Computed properties of AuTl (Pnma)

AuTl was modelled from AuAl (P21/m) by replacing Al by Tl.

Our DFT code relaxed the cell in r2SCAN, with our DFT code's soft PAW datasets, plane waves to 500 eV, Gaussian smearing of 0.1 eV. A copy was also relaxed with the hybrid HSE06 (our DFT code), PBEsol (our DFT code) and r2SCAN+SOC (our DFT code).

Computing times, on virtual CPUs of a shared AMD EPYC server
Method | k-points | One run
r2SCAN (our DFT code) | 6×11×6 | 2.3 min on 1 CPU
PBEsol (our DFT code) | 6×11×6 | 74 s on 1 CPU
OFR2 (VASP) | 6×11×6 | not given
r2SCAN+SOC (our DFT code) | 6×11×6 | 2.1 min on 4 CPUs
HSE06 (our DFT code) | 5×9×5 | 61 s on 8 CPUs
HISS (our DFT code) | 5×9×5 | 76 s on 8 CPUs
One run is the wall time to compute the 8-atom cell from scratch, at fixed geometry with those k-points, plus any analysis of its bands, orbitals and charges, which differs between methods.

The cell's proportions changed by 35% as it relaxed. r2SCAN: This metal's shear constants change too much with the k-mesh or smearing to give. HSE06 tends to make a metal's bands too wide and its moments too large, so a GGA is often nearer to measurement. The density of states is a broadened average over interpolated bands, and can be 20% or more from the value at the Fermi level itself.

Formation energy (eV/atom): r2SCAN gives −0.045, HSE06 gives 0.004, PBEsol gives 0.003, r2SCAN+SOC gives −0.009
Volume per atom (Å³): r2SCAN gives 24.02, HSE06 gives 24.28, PBEsol gives 22.86, r2SCAN+SOC gives 23.44
Bulk modulus (GPa): r2SCAN gives 51, HSE06 gives 44
Density of states at E_F (states/eV per atom): r2SCAN gives 0.30, HSE06 gives 0.32, PBEsol gives 0.32, r2SCAN+SOC gives 0.31
Shear modulus (GPa): HSE06 gives 7
Debye temperature from elasticity (K): HSE06 gives 83

It has no band gap in r2SCAN. It has none in HSE06 or HISS either. Local-orbital LDA in the program SIESTA has no result, as it relaxes the crystal to another structure. The machine-learned potential PET-MAD-S 1.6 has no result, as it relaxes the crystal to another structure.

At 0 K, PBEsol finds almost no stiffness against one strain, though HSE06 finds no imaginary vibration at the zone centre.

{"space_group": "Pnma (No. 62)", "abc_angstrom": [8.159, 4.031, 5.842], "angles": [90, 90, 90], "sites": [["Tl", "4c", 0.1653, 0.25, 0.3723], ["Au", "4c", 0.0695, 0.25, 0.8551]]}